Relaxed structures: Fe3Co3Ni

Biaxial strain was applied to Fe3Co3Ni in the (110) plane. Positive strain is tensile. The atoms and the rest of the lattice relaxed, so that the only stress is the imposed one.

Fe3Co3Ni (I4mm), spin-polarized, relaxed in PBEsol:
{"group": "I4mm", "cell": {"a": 2.447, "c": 25.073}, "sites": [["Co", "2a", 0, 0, 0.145], ["Co", "2a", 0, 0, 0.2819], ["Co", "2a", 0, 0, 0.7136], ["Fe", "2a", 0, 0, 0.4306], ["Fe", "2a", 0, 0, 0.5725], ["Fe", "2a", 0, 0, 0.8548], ["Ni", "2a", 0, 0, 0.0016]]}

Fe3Co3Ni (I4mm), -2.4% biaxial strain in the (110) plane, spin-polarized, relaxed in r2SCAN:
{"group": "Fmm2", "cell": {"a": 3.428, "b": 3.655, "c": 24.89}, "sites": [["Co", "4a", 0, 0, 0.1457], ["Co", "4a", 0, 0, 0.2813], ["Co", "4a", 0, 0, 0.7137], ["Fe", "4a", 0, 0, 0.4313], ["Fe", "4a", 0, 0, 0.572], ["Fe", "4a", 0, 0, 0.8546], ["Ni", "4a", 0, 0, 0.0015]]}

Fe3Co3Ni (I4mm), -2.4% biaxial strain in the (110) plane, spin-polarized, relaxed in PBEsol:
{"group": "Fmm2", "cell": {"a": 3.378, "b": 3.579, "c": 24.472}, "sites": [["Co", "4a", 0, 0, 0.145], ["Co", "4a", 0, 0, 0.2824], ["Co", "4a", 0, 0, 0.7137], ["Fe", "4a", 0, 0, 0.4302], ["Fe", "4a", 0, 0, 0.5727], ["Fe", "4a", 0, 0, 0.8546], ["Ni", "4a", 0, 0, 0.0014]]}

Fe3Co3Ni (I4mm), -1.2% biaxial strain in the (110) plane, spin-polarized, relaxed in r2SCAN:
{"group": "Fmm2", "cell": {"a": 3.47, "b": 3.583, "c": 25.196}, "sites": [["Co", "4a", 0, 0, 0.1457], ["Co", "4a", 0, 0, 0.2809], ["Co", "4a", 0, 0, 0.7135], ["Fe", "4a", 0, 0, 0.4317], ["Fe", "4a", 0, 0, 0.5719], ["Fe", "4a", 0, 0, 0.8546], ["Ni", "4a", 0, 0, 0.0017]]}

Fe3Co3Ni (I4mm), -1.2% biaxial strain in the (110) plane, spin-polarized, relaxed in PBEsol:
{"group": "Fmm2", "cell": {"a": 3.42, "b": 3.52, "c": 24.773}, "sites": [["Co", "4a", 0, 0, 0.145], ["Co", "4a", 0, 0, 0.2821], ["Co", "4a", 0, 0, 0.7136], ["Fe", "4a", 0, 0, 0.4304], ["Fe", "4a", 0, 0, 0.5726], ["Fe", "4a", 0, 0, 0.8546], ["Ni", "4a", 0, 0, 0.0015]]}

Fe3Co3Ni (I4mm), +1.2% biaxial strain in the (110) plane, spin-polarized, relaxed in r2SCAN:
{"group": "Fmm2", "cell": {"a": 3.439, "b": 3.554, "c": 25.808}, "sites": [["Co", "4a", 0, 0, 0.2867], ["Co", "4a", 0, 0, 0.7192], ["Co", "4a", 0, 0, 0.8544], ["Fe", "4a", 0, 0, 0.145], ["Fe", "4a", 0, 0, 0.4283], ["Fe", "4a", 0, 0, 0.5681], ["Ni", "4a", 0, 0, 0.9982]]}

Fe3Co3Ni (I4mm), +1.2% biaxial strain in the (110) plane, spin-polarized, relaxed in PBEsol:
{"group": "Fmm2", "cell": {"a": 3.4, "b": 3.503, "c": 25.374}, "sites": [["Co", "4a", 0, 0, 0.2865], ["Co", "4a", 0, 0, 0.7182], ["Co", "4a", 0, 0, 0.855], ["Fe", "4a", 0, 0, 0.1451], ["Fe", "4a", 0, 0, 0.4276], ["Fe", "4a", 0, 0, 0.5693], ["Ni", "4a", 0, 0, 0.9983]]}

Fe3Co3Ni (I4mm), +2.4% biaxial strain in the (110) plane, spin-polarized, relaxed in r2SCAN:
{"group": "Fmm2", "cell": {"a": 3.366, "b": 3.596, "c": 26.114}, "sites": [["Co", "4a", 0, 0, 0.2867], ["Co", "4a", 0, 0, 0.7189], ["Co", "4a", 0, 0, 0.8546], ["Fe", "4a", 0, 0, 0.1447], ["Fe", "4a", 0, 0, 0.4285], ["Fe", "4a", 0, 0, 0.5683], ["Ni", "4a", 0, 0, 0.9983]]}

Fe3Co3Ni (I4mm), +2.4% biaxial strain in the (110) plane, spin-polarized, relaxed in PBEsol:
{"group": "Fmm2", "cell": {"a": 3.336, "b": 3.544, "c": 25.675}, "sites": [["Co", "4a", 0, 0, 0.2865], ["Co", "4a", 0, 0, 0.7181], ["Co", "4a", 0, 0, 0.8551], ["Fe", "4a", 0, 0, 0.1449], ["Fe", "4a", 0, 0, 0.4278], ["Fe", "4a", 0, 0, 0.5693], ["Ni", "4a", 0, 0, 0.9984]]}

Fe3Co3Ni (I4mm), +2.4% biaxial strain in the (110) plane, other dimensions held, spin-polarized, relaxed in r2SCAN:
{"group": "Fmm2", "cell": {"a": 3.512, "b": 3.596, "c": 26.114}, "sites": [["Co", "4a", 0, 0, 0.2867], ["Co", "4a", 0, 0, 0.7195], ["Co", "4a", 0, 0, 0.8542], ["Fe", "4a", 0, 0, 0.1453], ["Fe", "4a", 0, 0, 0.4283], ["Fe", "4a", 0, 0, 0.5678], ["Ni", "4a", 0, 0, 0.9982]]}

Fe3Co3Ni (I4mm), +2.4% biaxial strain in the (110) plane, other dimensions held, spin-polarized, relaxed in PBEsol:
{"group": "Fmm2", "cell": {"a": 3.461, "b": 3.544, "c": 25.675}, "sites": [["Co", "4a", 0, 0, 0.2865], ["Co", "4a", 0, 0, 0.7186], ["Co", "4a", 0, 0, 0.8547], ["Fe", "4a", 0, 0, 0.1452], ["Fe", "4a", 0, 0, 0.4276], ["Fe", "4a", 0, 0, 0.5691], ["Ni", "4a", 0, 0, 0.9982]]}
